Relaxed structures: La5YO9

In La5YO9, every La atom was replaced by Sc or Lu. Each began in the structure of La5YO9, and the atoms and the lattice relaxed within its symmetry.

La5YO9 (P31m), relaxed in PBEsol (our DFT code):
{"group": "P31m", "cell": {"a": 6.696, "c": 5.989}, "sites": [["La", "2b", "1/3", "2/3", 0.7518], ["La", "3c", 0, 0.6731, 0.2409], ["O", "1a", 0, 0, 0.3692], ["O", "2b", "1/3", "2/3", 0.3527], ["O", "3c", 0, 0.3156, 0.9992], ["O", "3c", 0, 0.676, 0.652], ["Y", "1a", 0, 0, 0.7453]]}

La5YO9 (P31m), relaxed in r2SCAN+D3(BJ) (our DFT code):
{"group": "P31m", "cell": {"a": 6.731, "c": 6.033}, "sites": [["La", "2b", "1/3", "2/3", 0.752], ["La", "3c", 0, 0.6733, 0.2412], ["O", "1a", 0, 0, 0.3697], ["O", "2b", "1/3", "2/3", 0.3519], ["O", "3c", 0, 0.3151, 0.9985], ["O", "3c", 0, 0.6763, 0.6527], ["Y", "1a", 0, 0, 0.7456]]}

La5YO9 (P31m), relaxed in OFR2 (VASP):
{"group": "P31m", "cell": {"a": 6.694, "c": 6.002}, "sites": [["La", "2b", "1/3", "2/3", 0.752], ["La", "3c", 0, 0.673, 0.2413], ["O", "1a", 0, 0, 0.3692], ["O", "2b", "1/3", "2/3", 0.3521], ["O", "3c", 0, 0.3157, 0.9988], ["O", "3c", 0, 0.6758, 0.6522], ["Y", "1a", 0, 0, 0.7458]]}

La5YO9 (P31m), relaxed in r2SCAN0 (our DFT code):
{"group": "P31m", "cell": {"a": 6.72, "c": 6.053}, "sites": [["La", "2b", "1/3", "2/3", 0.751], ["La", "3c", 0, 0.6734, 0.2424], ["O", "1a", 0, 0, 0.3698], ["O", "2b", "1/3", "2/3", 0.3523], ["O", "3c", 0, 0.3155, 0.9984], ["O", "3c", 0, 0.6765, 0.6521], ["Y", "1a", 0, 0, 0.745]]}

Sc5YO9 (P31m), relaxed in HSE06 (our DFT code):
{"group": "P31m", "cell": {"a": 5.908, "c": 5.646}, "sites": [["O", "1a", 0, 0, 0.3386], ["O", "2b", "1/3", "2/3", 0.3482], ["O", "3c", 0, 0.3445, 0.9994], ["O", "3c", 0, 0.6523, 0.6415], ["Sc", "2b", "1/3", "2/3", 0.7529], ["Sc", "3c", 0, 0.6603, 0.2568], ["Y", "1a", 0, 0, 0.7661]]}

Sc5YO9 (P31m), relaxed in PBEsol (our DFT code):
{"group": "P31m", "cell": {"a": 5.901, "c": 5.582}, "sites": [["O", "1a", 0, 0, 0.3385], ["O", "2b", "1/3", "2/3", 0.3497], ["O", "3c", 0, 0.3447, 0], ["O", "3c", 0, 0.6527, 0.6411], ["Sc", "2b", "1/3", "2/3", 0.7524], ["Sc", "3c", 0, 0.6603, 0.2557], ["Y", "1a", 0, 0, 0.767]]}

Sc5YO9 (P31m), relaxed in r2SCAN (our DFT code):
{"group": "P31m", "cell": {"a": 5.92, "c": 5.643}, "sites": [["O", "1a", 0, 0, 0.3387], ["O", "2b", "1/3", "2/3", 0.3487], ["O", "3c", 0, 0.3446, 0.9999], ["O", "3c", 0, 0.6522, 0.6413], ["Sc", "2b", "1/3", "2/3", 0.7528], ["Sc", "3c", 0, 0.6603, 0.256], ["Y", "1a", 0, 0, 0.7666]]}

Sc5YO9 (P31m), relaxed in r2SCAN+D3(BJ) (our DFT code):
{"group": "P31m", "cell": {"a": 5.906, "c": 5.609}, "sites": [["O", "1a", 0, 0, 0.3382], ["O", "2b", "1/3", "2/3", 0.3491], ["O", "3c", 0, 0.345, 0.0001], ["O", "3c", 0, 0.6524, 0.6413], ["Sc", "2b", "1/3", "2/3", 0.753], ["Sc", "3c", 0, 0.6602, 0.2555], ["Y", "1a", 0, 0, 0.7668]]}

Sc5YO9 (P31m), relaxed in OFR2 (VASP):
{"group": "P31m", "cell": {"a": 5.91, "c": 5.605}, "sites": [["O", "1a", 0, 0, 0.3388], ["O", "2b", "1/3", "2/3", 0.3496], ["O", "3c", 0, 0.3445, 0.0001], ["O", "3c", 0, 0.6531, 0.6412], ["Sc", "2b", "1/3", "2/3", 0.7529], ["Sc", "3c", 0, 0.6606, 0.2553], ["Y", "1a", 0, 0, 0.7663]]}

Sc5YO9 (P31m), relaxed in r2SCAN0 (our DFT code):
{"group": "P31m", "cell": {"a": 5.896, "c": 5.618}, "sites": [["O", "1a", 0, 0, 0.3378], ["O", "2b", "1/3", "2/3", 0.3488], ["O", "3c", 0, 0.3452, 0.9998], ["O", "3c", 0, 0.6525, 0.6416], ["Sc", "2b", "1/3", "2/3", 0.7527], ["Sc", "3c", 0, 0.6601, 0.2563], ["Y", "1a", 0, 0, 0.7661]]}

Lu5YO9 (P31m), relaxed in PBEsol (our DFT code):
{"group": "P31m", "cell": {"a": 6.181, "c": 5.723}, "sites": [["Lu", "2b", "1/3", "2/3", 0.7519], ["Lu", "3c", 0, 0.6646, 0.2511], ["O", "1a", 0, 0, 0.3475], ["O", "2b", "1/3", "2/3", 0.3543], ["O", "3c", 0, 0.338, 0.9996], ["O", "3c", 0, 0.6636, 0.6442], ["Y", "1a", 0, 0, 0.7554]]}

Lu5YO9 (P31m), relaxed in r2SCAN (our DFT code):
{"group": "P31m", "cell": {"a": 6.203, "c": 5.771}, "sites": [["Lu", "2b", "1/3", "2/3", 0.7515], ["Lu", "3c", 0, 0.6644, 0.2516], ["O", "1a", 0, 0, 0.3467], ["O", "2b", "1/3", "2/3", 0.3541], ["O", "3c", 0, 0.3386, 0.9997], ["O", "3c", 0, 0.6634, 0.6442], ["Y", "1a", 0, 0, 0.7554]]}

Lu5YO9 (P31m), relaxed in r2SCAN+D3(BJ) (our DFT code):
{"group": "P31m", "cell": {"a": 6.189, "c": 5.739}, "sites": [["Lu", "2b", "1/3", "2/3", 0.7519], ["Lu", "3c", 0, 0.6644, 0.2511], ["O", "1a", 0, 0, 0.3465], ["O", "2b", "1/3", "2/3", 0.3541], ["O", "3c", 0, 0.3386, 0.9998], ["O", "3c", 0, 0.6634, 0.6443], ["Y", "1a", 0, 0, 0.7558]]}

Lu5YO9 (P31m), relaxed in OFR2 (VASP):
{"group": "P31m", "cell": {"a": 6.183, "c": 5.736}, "sites": [["Lu", "2b", "1/3", "2/3", 0.7522], ["Lu", "3c", 0, 0.6646, 0.2506], ["O", "1a", 0, 0, 0.3474], ["O", "2b", "1/3", "2/3", 0.3547], ["O", "3c", 0, 0.3384, 0.9998], ["O", "3c", 0, 0.6639, 0.6441], ["Y", "1a", 0, 0, 0.7553]]}

Lu5YO9 (P31m), relaxed in r2SCAN0 (our DFT code):
{"group": "P31m", "cell": {"a": 6.193, "c": 5.751}, "sites": [["Lu", "2b", "1/3", "2/3", 0.7513], ["Lu", "3c", 0, 0.6647, 0.2513], ["O", "1a", 0, 0, 0.3472], ["O", "2b", "1/3", "2/3", 0.3539], ["O", "3c", 0, 0.338, 0.9998], ["O", "3c", 0, 0.6639, 0.6448], ["Y", "1a", 0, 0, 0.7547]]}

Lu5YO9 (P31m), held on the lattice of La5YO9, relaxed in HSE06 (our DFT code):
{"group": "P31m", "cell": {"a": 6.717, "c": 6.082}, "sites": [["Lu", "2b", "1/3", "2/3", 0.6746], ["Lu", "3c", 0, 0.7023, 0.2532], ["O", "1a", 0, 0, 0.4086], ["O", "2b", "1/3", "2/3", 0.3263], ["O", "3c", 0, 0.2543, 0.036], ["O", "3c", 0, 0.6397, 0.643], ["Y", "1a", 0, 0, 0.7928]]}

Lu5YO9 (P31m), held on the lattice of La5YO9, relaxed in PBEsol (our DFT code):
{"group": "P31m", "cell": {"a": 6.696, "c": 5.989}, "sites": [["Lu", "2b", "1/3", "2/3", 0.6778], ["Lu", "3c", 0, 0.701, 0.2538], ["O", "1a", 0, 0, 0.4072], ["O", "2b", "1/3", "2/3", 0.3253], ["O", "3c", 0, 0.256, 0.0355], ["O", "3c", 0, 0.6399, 0.6426], ["Y", "1a", 0, 0, 0.7912]]}

Lu5YO9 (P31m), held on the lattice of La5YO9, relaxed in r2SCAN (our DFT code):
{"group": "P31m", "cell": {"a": 6.744, "c": 6.072}, "sites": [["Lu", "2b", "1/3", "2/3", 0.6729], ["Lu", "3c", 0, 0.7028, 0.2539], ["O", "1a", 0, 0, 0.4088], ["O", "2b", "1/3", "2/3", 0.3253], ["O", "3c", 0, 0.2535, 0.038], ["O", "3c", 0, 0.6386, 0.6421], ["Y", "1a", 0, 0, 0.793]]}

Lu5YO9 (P31m), held on the lattice of La5YO9, relaxed in r2SCAN+D3(BJ) (our DFT code):
{"group": "P31m", "cell": {"a": 6.731, "c": 6.032}, "sites": [["Lu", "2b", "1/3", "2/3", 0.6769], ["Lu", "3c", 0, 0.7013, 0.2536], ["O", "1a", 0, 0, 0.407], ["O", "2b", "1/3", "2/3", 0.3258], ["O", "3c", 0, 0.2558, 0.0359], ["O", "3c", 0, 0.6391, 0.6426], ["Y", "1a", 0, 0, 0.7911]]}

Lu5YO9 (P31m), held on the lattice of La5YO9, relaxed in OFR2 (VASP):
{"group": "P31m", "cell": {"a": 6.694, "c": 6.002}, "sites": [["Lu", "2b", "1/3", "2/3", 0.6804], ["Lu", "3c", 0, 0.6998, 0.2535], ["O", "1a", 0, 0, 0.4058], ["O", "2b", "1/3", "2/3", 0.3263], ["O", "3c", 0, 0.2582, 0.0338], ["O", "3c", 0, 0.6412, 0.6431], ["Y", "1a", 0, 0, 0.7896]]}

Lu5YO9 (P31m), held on the lattice of La5YO9, relaxed in r2SCAN0 (our DFT code):
{"group": "P31m", "cell": {"a": 6.72, "c": 6.053}, "sites": [["Lu", "2b", "1/3", "2/3", 0.6765], ["Lu", "3c", 0, 0.7016, 0.2535], ["O", "1a", 0, 0, 0.4074], ["O", "2b", "1/3", "2/3", 0.3268], ["O", "3c", 0, 0.255, 0.0356], ["O", "3c", 0, 0.6395, 0.6425], ["Y", "1a", 0, 0, 0.7911]]}
